Relaxed structures: Sb2AsS2

Biaxial strain was applied to Sb2AsS2 in the (100) plane. Positive strain is tensile. The atoms and the rest of the lattice relaxed, so that the only stress is the imposed one.

Sb2AsS2 (C2/m), relaxed in HSE06+D3 (VASP):
{"group": "C2/m", "cell": {"a": 10.796, "b": 3.932, "c": 12.46, "beta": 114.56}, "sites": [["As", "4i", 0.1175, 0, 0.5118], ["S", "4i", 0.034, 0.5, 0.7374], ["S", "4i", 0.1749, 0.5, 0.0744], ["Sb", "4i", 0.0892, 0, 0.8985], ["Sb", "4i", 0.2212, 0.5, 0.6705]]}

Sb2AsS2 (C2/m), relaxed in LDA (CP2K):
{"group": "C2/m", "cell": {"a": 10.606, "b": 3.941, "c": 12.03, "beta": 114.5}, "sites": [["As", "4i", 0.1179, 0, 0.5067], ["S", "4i", 0.0246, 0.5, 0.7304], ["S", "4i", 0.1747, 0.5, 0.0811], ["Sb", "4i", 0.0842, 0, 0.898], ["Sb", "4i", 0.2265, 0.5, 0.6707]]}

Sb2AsS2 (C2/m), +1.5% biaxial strain in the (100) plane, relaxed in HSE06+D3 (VASP):
{"group": "C2/m", "cell": {"a": 10.796, "b": 3.991, "c": 12.575, "beta": 114.98}, "sites": [["As", "4i", 0.1044, 0.5, 0.4857], ["S", "4i", 0.102, 0.5, 0.9304], ["S", "4i", 0.2022, 0, 0.7369], ["Sb", "4i", 0.0492, 0, 0.3285], ["Sb", "4i", 0.193, 0, 0.1037]]}

Sb2AsS2 (C2/m), +1.5% biaxial strain in the (100) plane, relaxed in rVV10 (our DFT code):
{"group": "C2/m", "cell": {"a": 10.988, "b": 4.102, "c": 12.771, "beta": 114.68}, "sites": [["As", "4i", 0.1053, 0.5, 0.4856], ["S", "4i", 0.0991, 0.5, 0.929], ["S", "4i", 0.2045, 0, 0.7342], ["Sb", "4i", 0.0476, 0, 0.327], ["Sb", "4i", 0.1941, 0, 0.1047]]}

Sb2AsS2 (C2/m), +1.5% biaxial strain in the (100) plane, relaxed in r2SCAN+D3(BJ) (our DFT code):
{"group": "C2/m", "cell": {"a": 10.862, "b": 4.004, "c": 12.635, "beta": 115.0}, "sites": [["As", "4i", 0.1036, 0.5, 0.4855], ["S", "4i", 0.102, 0.5, 0.9297], ["S", "4i", 0.2031, 0, 0.7364], ["Sb", "4i", 0.0476, 0, 0.3285], ["Sb", "4i", 0.1927, 0, 0.1032]]}

Sb2AsS2 (C2/m), +1.5% biaxial strain in the (100) plane, relaxed in LDA (CP2K):
{"group": "C2/m", "cell": {"a": 10.563, "b": 4.0, "c": 12.212, "beta": 115.51}, "sites": [["As", "4i", 0.1194, 0, 0.5089], ["S", "4i", 0.0248, 0.5, 0.7299], ["S", "4i", 0.1711, 0.5, 0.0764], ["Sb", "4i", 0.084, 0, 0.8957], ["Sb", "4i", 0.2262, 0.5, 0.6713]]}

Sb2AsS2 (C2/m), +3% biaxial strain in the (100) plane, relaxed in HSE06+D3 (VASP):
{"group": "C2/m", "cell": {"a": 10.819, "b": 4.05, "c": 12.516, "beta": 113.71}, "sites": [["As", "4i", 0.1026, 0.5, 0.4828], ["S", "4i", 0.1038, 0.5, 0.9348], ["S", "4i", 0.2018, 0, 0.7369], ["Sb", "4i", 0.0465, 0, 0.3271], ["Sb", "4i", 0.195, 0, 0.1053]]}

Sb2AsS2 (C2/m), +3% biaxial strain in the (100) plane, relaxed in rVV10 (our DFT code):
{"group": "C2/m", "cell": {"a": 10.99, "b": 4.163, "c": 12.691, "beta": 113.27}, "sites": [["As", "4i", 0.1035, 0.5, 0.4821], ["S", "4i", 0.101, 0.5, 0.9329], ["S", "4i", 0.2055, 0, 0.7341], ["Sb", "4i", 0.0438, 0, 0.3249], ["Sb", "4i", 0.1947, 0, 0.1059]]}

Sb2AsS2 (C2/m), +3% biaxial strain in the (100) plane, relaxed in r2SCAN+D3(BJ) (our DFT code):
{"group": "C2/m", "cell": {"a": 10.872, "b": 4.064, "c": 12.561, "beta": 113.64}, "sites": [["As", "4i", 0.1018, 0.5, 0.4822], ["S", "4i", 0.1037, 0.5, 0.9336], ["S", "4i", 0.2037, 0, 0.7363], ["Sb", "4i", 0.0442, 0, 0.3265], ["Sb", "4i", 0.1938, 0, 0.1047]]}

Sb2AsS2 (C2/m), +3% biaxial strain in the (100) plane, relaxed in LDA (CP2K):
{"group": "C2/m", "cell": {"a": 10.538, "b": 4.059, "c": 12.183, "beta": 114.36}, "sites": [["As", "4i", 0.1096, 0.5, 0.4887], ["S", "4i", 0.0961, 0.5, 0.928], ["S", "4i", 0.2052, 0, 0.7299], ["Sb", "4i", 0.0531, 0, 0.3281], ["Sb", "4i", 0.1895, 0, 0.1058]]}

Sb2AsS2 (C2/m), +4.5% biaxial strain in the (100) plane, relaxed in HSE06+D3 (VASP):
{"group": "C2/m", "cell": {"a": 10.865, "b": 4.109, "c": 12.473, "beta": 112.56}, "sites": [["As", "4i", 0.1003, 0.5, 0.4794], ["S", "4i", 0.1058, 0.5, 0.9386], ["S", "4i", 0.2023, 0, 0.7373], ["Sb", "4i", 0.0428, 0, 0.3253], ["Sb", "4i", 0.1964, 0, 0.1063]]}

Sb2AsS2 (C2/m), +4.5% biaxial strain in the (100) plane, relaxed in rVV10 (our DFT code):
{"group": "C2/m", "cell": {"a": 11.003, "b": 4.223, "c": 12.627, "beta": 111.95}, "sites": [["As", "4i", 0.1011, 0.5, 0.4779], ["S", "4i", 0.103, 0.5, 0.9362], ["S", "4i", 0.2076, 0, 0.7345], ["Sb", "4i", 0.0391, 0, 0.3222], ["Sb", "4i", 0.1947, 0, 0.1065]]}

Sb2AsS2 (C2/m), +4.5% biaxial strain in the (100) plane, relaxed in r2SCAN+D3(BJ) (our DFT code):
{"group": "C2/m", "cell": {"a": 10.898, "b": 4.123, "c": 12.501, "beta": 112.37}, "sites": [["As", "4i", 0.0994, 0.5, 0.4783], ["S", "4i", 0.1056, 0.5, 0.937], ["S", "4i", 0.2052, 0, 0.7366], ["Sb", "4i", 0.0398, 0, 0.3241], ["Sb", "4i", 0.1945, 0, 0.1056]]}

Sb2AsS2 (C2/m), +4.5% biaxial strain in the (100) plane, relaxed in LDA (CP2K):
{"group": "C2/m", "cell": {"a": 10.525, "b": 4.118, "c": 12.155, "beta": 113.12}, "sites": [["As", "4i", 0.1083, 0.5, 0.4859], ["S", "4i", 0.0977, 0.5, 0.932], ["S", "4i", 0.2062, 0, 0.7305], ["Sb", "4i", 0.0504, 0, 0.3271], ["Sb", "4i", 0.1901, 0, 0.1066]]}

Sb2AsS2 (C2/m), +4.5% biaxial strain in the (100) plane, other dimensions held, relaxed in HSE06+D3 (VASP):
{"group": "C2/m", "cell": {"a": 10.884, "b": 4.109, "c": 12.878, "beta": 114.14}, "sites": [["As", "4i", 0.1009, 0.5, 0.4814], ["S", "4i", 0.1043, 0.5, 0.9378], ["S", "4i", 0.2013, 0, 0.7423], ["Sb", "4i", 0.0473, 0, 0.3303], ["Sb", "4i", 0.198, 0, 0.1034]]}

Sb2AsS2 (C2/m), +4.5% biaxial strain in the (100) plane, other dimensions held, relaxed in rVV10 (our DFT code):
{"group": "C2/m", "cell": {"a": 11.092, "b": 4.223, "c": 13.108, "beta": 113.99}, "sites": [["As", "4i", 0.1016, 0.5, 0.481], ["S", "4i", 0.1015, 0.5, 0.9352], ["S", "4i", 0.2052, 0, 0.7399], ["Sb", "4i", 0.0445, 0, 0.3282], ["Sb", "4i", 0.198, 0, 0.1038]]}

Sb2AsS2 (C2/m), +4.5% biaxial strain in the (100) plane, other dimensions held, relaxed in r2SCAN+D3(BJ) (our DFT code):
{"group": "C2/m", "cell": {"a": 10.96, "b": 4.123, "c": 12.961, "beta": 114.27}, "sites": [["As", "4i", 0.0999, 0.5, 0.481], ["S", "4i", 0.1041, 0.5, 0.936], ["S", "4i", 0.2035, 0, 0.7419], ["Sb", "4i", 0.0446, 0, 0.3298], ["Sb", "4i", 0.1969, 0, 0.1025]]}

Sb2AsS2 (C2/m), +4.5% biaxial strain in the (100) plane, other dimensions held, relaxed in LDA (CP2K):
{"group": "C2/m", "cell": {"a": 10.689, "b": 4.118, "c": 12.523, "beta": 114.96}, "sites": [["As", "4i", 0.1076, 0.5, 0.4875], ["S", "4i", 0.0975, 0.5, 0.9309], ["S", "4i", 0.2039, 0, 0.7346], ["Sb", "4i", 0.0533, 0, 0.3308], ["Sb", "4i", 0.1933, 0, 0.1043]]}
